Computed properties of SrLaPdIn (F-43m)

SrLaPdIn was derived from SrLaAuIn (F-43m) by replacing Au by Pd.

Method
The geometry is from r2SCAN (our DFT code, 500 eV cutoff) under symmetry constraints. Values from PBEsol (our DFT code) follow a separate relaxation.

Computing times, on virtual CPUs of a shared AMD EPYC server
Method | k-points | One run
r2SCAN (our DFT code) | 9×9×9 | 37 s on 1 CPU
PBEsol (our DFT code) | 9×9×9 | 24 s on 1 CPU
r2SCAN+SOC (our DFT code) | 9×9×9 | 59 s on 1 CPU
r2SCAN-L (VASP) | 9×9×9 | not given
HSE06 (our DFT code) | 7×7×7 | 47 s on 4 CPUs
HSE12s (our DFT code) | 7×7×7 | 45 s on 4 CPUs
One run is the wall time to compute the 4-atom cell from scratch, at fixed geometry with those k-points, plus any analysis of its bands, orbitals and charges, which differs between methods.

A machine-learned potential finds that this structure, once disturbed, distorts and gains at least 23 meV per atom. The plasma energy is the unscreened one, from the bands' slopes on the Fermi surface, which was sampled on a fine grid of its own, and not on the k-mesh. It is not the plasmon's energy, which is shifted by transitions between bands. Among metals that have been measured, Drude fits to optical data mostly come within 10% of such values for simple and noble metals. They are up to about 40% lower for transition metals and their compounds, and lower still for strongly correlated ones. The product ρλ of resistivity and mean free path follows from the Fermi surface alone, which was sampled on a fine grid of its own, and not on the k-mesh. It assumes one mean free path λ for all electrons, and gives neither ρ nor λ by itself. The smaller it is, the less resistivity a thin film's or wire's surfaces add. As a guide to real films it is rough: among metals that have been measured, fits to resistivity against thickness match it for some, and are larger for most, at times tenfold.

Structure
The crystal is cubic (F-43m). Its primitive cell in POSCAR format:
SrLaPdIn
1.0
0 3.8478 3.8478
3.8478 0 3.8478
3.8478 3.8478 0
Sr In La Pd
1 1 1 1
Direct
0 0 0
0.25 0.25 0.25
0.5 0.5 0.5
0.75 0.75 0.75

Stability
At 0 K, PBEsol finds no imaginary vibration at the zone centre, though the machine-learned potential PET-MAD-S 1.6 finds almost no stiffness against one strain.

Properties
Formation energy (eV/atom): r2SCAN gives −0.529, PBEsol gives −0.443
Volume per atom (Å³): r2SCAN gives 28.49, PBEsol gives 27.20
Drude plasma energy (mean over directions), in eV: r2SCAN gives 4.05, PBEsol gives 4.00
Resistivity times mean free path, ρλ (mean over directions), in 10⁻¹⁶ Ω m²: r2SCAN gives 15.8, PBEsol gives 15.4

It has no band gap in r2SCAN, and the states at the Fermi level are mainly In p and La d. It has none in HSE06 or HSE12s either.